Relaxed structures: SnPtSSe3

In SnPtSSe3, one S atom in 4 was replaced by N, As or Sb. All runs used one cell of 24 atoms, in which the atoms and the lattice relaxed.

N substituting for S in SnPtSSe3 (P3m1), 1 in 4, relaxed in PBE+D3(BJ) (VASP):
{"group": "P3m1", "cell": {"a": 7.493, "c": 10.378}, "sites": [["N", "1a", 0, 0, 0.6073], ["Pt", "1b", "1/3", "2/3", 0.9923], ["Pt", "3d", 0.3333, 0.1666, 0.9945], ["S", "3d", 0.0056, 0.5028, 0.6534], ["Se", "1a", 0, 0, 0.1181], ["Se", "1c", "2/3", "1/3", 0.3745], ["Se", "1c", "2/3", "1/3", 0.8717], ["Se", "3d", 0.0007, 0.5004, 0.1185], ["Se", "3d", 0.1655, 0.3309, 0.8693], ["Se", "3d", 0.168, 0.336, 0.3532], ["Sn", "1b", "1/3", "2/3", 0.5078], ["Sn", "3d", 0.3094, 0.1547, 0.5205]]}

As substituting for S in SnPtSSe3 (P3m1), 1 in 4, relaxed in PBE+D3(BJ) (VASP):
{"group": "P3m1", "cell": {"a": 7.596, "c": 10.354}, "sites": [["As", "1a", 0, 0, 0.6684], ["Pt", "1b", "1/3", "2/3", 0.9925], ["Pt", "3d", 0.3333, 0.1666, 0.9942], ["S", "3d", 0.0054, 0.5027, 0.6483], ["Se", "1a", 0, 0, 0.1168], ["Se", "1c", "2/3", "1/3", 0.3617], ["Se", "1c", "2/3", "1/3", 0.8721], ["Se", "3d", 0.0004, 0.5002, 0.1158], ["Se", "3d", 0.165, 0.3299, 0.8718], ["Se", "3d", 0.1669, 0.3337, 0.3511], ["Sn", "1b", "1/3", "2/3", 0.5048], ["Sn", "3d", 0.3293, 0.1647, 0.5133]]}

Sb substituting for S in SnPtSSe3 (P3m1), 1 in 4, relaxed in PBE+D3(BJ) (VASP):
{"group": "P3m1", "cell": {"a": 7.632, "c": 10.463}, "sites": [["Pt", "1b", "1/3", "2/3", 0.9965], ["Pt", "3d", 0.3337, 0.1668, 0.9974], ["S", "3d", 0.005, 0.5025, 0.6433], ["Sb", "1a", 0, 0, 0.6803], ["Se", "1a", 0, 0, 0.1188], ["Se", "1c", "2/3", "1/3", 0.3553], ["Se", "1c", "2/3", "1/3", 0.8761], ["Se", "3d", 0.1652, 0.3303, 0.8773], ["Se", "3d", 0.168, 0.3361, 0.3488], ["Se", "3d", 0.5001, 0.0001, 0.1168], ["Sn", "1b", "1/3", "2/3", 0.5041], ["Sn", "3d", 0.3345, 0.1672, 0.506]]}
